Cu2GeSiO6 (R3)

Cu2GeSiO6 was built from Zn2GeSiO6 (R3; itself made from ZnGeO3 by substitution) by replacing Zn by Cu.

PBEsol: plane-wave DFT (VASP), gave the structure
MACE-MPA-0: machine-learned potential, relaxed for itself

Computing times, on virtual CPUs of a shared server
Method | k-points | One run
PBEsol (VASP) | 8×8×8 | 3.8 min on 4 CPUs
MACE-MPA-0 | n/a | under 1 s on 1 CPU
One run is the wall time to compute the 10-atom cell from scratch, at fixed geometry with those k-points, plus any analysis of its bands, orbitals and charges, which differs between methods.

A machine-learned potential finds that this structure, once disturbed, distorts and gains at least 33 meV per atom. The density of states is a broadened average over interpolated bands, and can be 20% or more from the value at the Fermi level itself. PBEsol often misses the gap of magnetic compounds like this one. Bulk Cu2GeSiO6 was computed with parallel spins. At its relaxed geometry under PBEsol, one antiparallel start ends about 40 meV per magnetic atom higher, and no other order was tried.

Trigonal, R3 (No. 146, hexagonal axes), with a = 4.856 Å, c = 13.718 Å
O 9b (0.3345, 0.0387, 0.2412), 9b (0.3625, 0.3152, 0.0928)
Si 3a (0, 0, 0.8423)
Cu 3a (0, 0, 0.6399), 3a (0, 0, 0.3595)
Ge 3a (0, 0, 0.1563)

Formation energy (eV/atom): PBEsol gives −1.515, MACE-MPA-0 gives −1.546
Spin moment per atom (μB): PBEsol gives 0.20
Volume per atom (Å³): PBEsol gives 9.34, MACE-MPA-0 gives 9.71
Density of states at E_F (states/eV per atom): PBEsol gives 0.59

It has no band gap in PBEsol, and the states at the Fermi level are mainly Cu d and O p.

At 0 K, MACE-MPA-0 finds it unstable against strain.